Computed properties of In2MnF4 (I4/mmm)

In2MnF4 was built from In2CoF4 (I4/mmm; itself made from Tl2CoF4 by substitution) by replacing Co by Fe, then replacing Fe by Mn.

We optimised the atoms and lattice with plane-wave r2SCAN in our DFT code, keeping the symmetry. We then ran the hybrid HSE06 (our DFT code) on the result. For comparison we relaxed it with PBEsol (VASP).

Computing times, on virtual CPUs of a shared Intel Xeon (Granite Rapids) server
Method | k-points | One run
r2SCAN (our DFT code) | 9×9×9 | 4.8 min on 2 CPUs
r2SCAN (GPAW) | 9×9×9 | not given
PBEsol (VASP) | 9×9×9 | not given
r2SCAN+rVV10 (our DFT code) | 9×9×9 | 2.2 min on 2 CPUs
HSE06 (our DFT code) | 5×5×5 | 3.1 min on 2 CPUs
One run is the wall time to compute the 7-atom cell from scratch, at fixed geometry with those k-points, plus any analysis of its bands, orbitals and charges, which differs between methods.

A machine-learned potential finds that this structure, once disturbed, distorts and gains at least 60 meV per atom. The formation energy's elemental references include antiferromagnetic fcc Mn. The spins were started parallel, and another order may lie lower.

The crystal is tetragonal (I4/mmm). Its primitive cell in fractional coordinates:
a, b, c = 4.206, 4.206, 7.438 Å; α, β, γ = 106.42°, 106.42°, 90°
F 0.8455 0.8455 0.6909
F 0.1545 0.1545 0.3091
F 0 0.5 0
F 0.5 0 0
Mn 0 0 0
In 0.6532 0.6532 0.3063
In 0.3468 0.3468 0.6937

At 0 K, the machine-learned potential CHGNet 0.3.0 finds it unstable, with imaginary vibration in a supercell of 28 atoms (down to 37i cm⁻¹).

Band gap (eV): r2SCAN gives 1.02, HSE06 gives 2.50, PBEsol gives 0.30
Formation energy (eV/atom): r2SCAN gives −2.187, PBEsol gives −1.834
Spin moment per atom (μB): r2SCAN gives 0.71, HSE06 gives 0.71, PBEsol gives 0.71
Volume per atom (Å³): r2SCAN gives 17.23, PBEsol gives 16.85
Harmonic-mean electron mass (m_e): r2SCAN gives 0.416, PBEsol gives 0.392
Harmonic-mean hole mass (m_e): r2SCAN gives 1.20, PBEsol gives 1.15

In r2SCAN the valence edge is mainly Mn d and F p; the conduction edge is mainly In p. In GPAW, r2SCAN gives a band gap of 0.81 eV.